Relaxed structures: W6PtNi

In W6PtNi, one Ni atom in 4 was replaced by Li, Mn or Fe. All runs used one cell of 32 atoms, in which the atoms and the lattice relaxed.

Li substituting for Ni in W6PtNi (P4/mmm), 1 in 4, relaxed in r2SCAN:
{"group": "I4/mmm", "cell": {"a": 7.887, "c": 15.569}, "sites": [["Li", "2a", 0, 0, 0], ["Ni", "2b", 0, 0, 0.5], ["Ni", "4c", 0, 0.5, 0], ["Pt", "4d", 0, 0.5, 0.25], ["Pt", "4e", 0, 0, 0.2499], ["W", "8f", 0.25, 0.25, 0.25], ["W", "8h", 0.2495, 0.2495, 0.5], ["W", "16n", 0, 0.2494, 0.3787], ["W", "16n", 0, 0.2511, 0.1217]]}

Li substituting for Ni in W6PtNi (P4/mmm), 1 in 4, relaxed in PBEsol:
{"group": "I4/mmm", "cell": {"a": 7.848, "c": 15.515}, "sites": [["Li", "2a", 0, 0, 0], ["Ni", "2b", 0, 0, 0.5], ["Ni", "4c", 0, 0.5, 0], ["Pt", "4d", 0, 0.5, 0.25], ["Pt", "4e", 0, 0, 0.2498], ["W", "8f", 0.25, 0.25, 0.25], ["W", "8h", 0.2493, 0.2493, 0.5], ["W", "16n", 0, 0.2494, 0.3786], ["W", "16n", 0, 0.2512, 0.1217]]}

Mn substituting for Ni in W6PtNi (P4/mmm), 1 in 4, spin-polarized, relaxed in r2SCAN:
{"group": "I4/mmm", "cell": {"a": 7.909, "c": 15.55}, "sites": [["Mn", "2a", 0, 0, 0], ["Ni", "2b", 0, 0, 0.5], ["Ni", "4c", 0, 0.5, 0], ["Pt", "4d", 0, 0.5, 0.25], ["Pt", "4e", 0, 0, 0.2487], ["W", "8f", 0.25, 0.25, 0.25], ["W", "8h", 0.2471, 0.2471, 0.5], ["W", "16n", 0, 0.2485, 0.3782], ["W", "16n", 0, 0.2534, 0.1221]]}

Mn substituting for Ni in W6PtNi (P4/mmm), 1 in 4, spin-polarized, relaxed in PBEsol:
{"group": "I4/mmm", "cell": {"a": 7.867, "c": 15.466}, "sites": [["Mn", "2a", 0, 0, 0], ["Ni", "2b", 0, 0, 0.5], ["Ni", "4c", 0, 0.5, 0], ["Pt", "4d", 0, 0.5, 0.25], ["Pt", "4e", 0, 0, 0.2485], ["W", "8f", 0.25, 0.25, 0.25], ["W", "8h", 0.2459, 0.2459, 0.5], ["W", "16n", 0, 0.249, 0.3777], ["W", "16n", 0, 0.2515, 0.1208]]}

Fe substituting for Ni in W6PtNi (P4/mmm), 1 in 4, spin-polarized, relaxed in r2SCAN:
{"group": "I4/mmm", "cell": {"a": 7.903, "c": 15.517}, "sites": [["Fe", "2a", 0, 0, 0], ["Ni", "2b", 0, 0, 0.5], ["Ni", "4c", 0, 0.5, 0], ["Pt", "4d", 0, 0.5, 0.25], ["Pt", "4e", 0, 0, 0.2492], ["W", "8f", 0.25, 0.25, 0.25], ["W", "8h", 0.2465, 0.2465, 0.5], ["W", "16n", 0, 0.2494, 0.378], ["W", "16n", 0, 0.2509, 0.1209]]}

Fe substituting for Ni in W6PtNi (P4/mmm), 1 in 4, spin-polarized, relaxed in PBEsol:
{"group": "I4/mmm", "cell": {"a": 7.848, "c": 15.499}, "sites": [["Fe", "2a", 0, 0, 0], ["Ni", "2b", 0, 0, 0.5], ["Ni", "4c", 0, 0.5, 0], ["Pt", "4d", 0, 0.5, 0.25], ["Pt", "4e", 0, 0, 0.2491], ["W", "8f", 0.25, 0.25, 0.25], ["W", "8h", 0.2471, 0.2471, 0.5], ["W", "16n", 0, 0.2497, 0.378], ["W", "16n", 0, 0.2502, 0.1206]]}
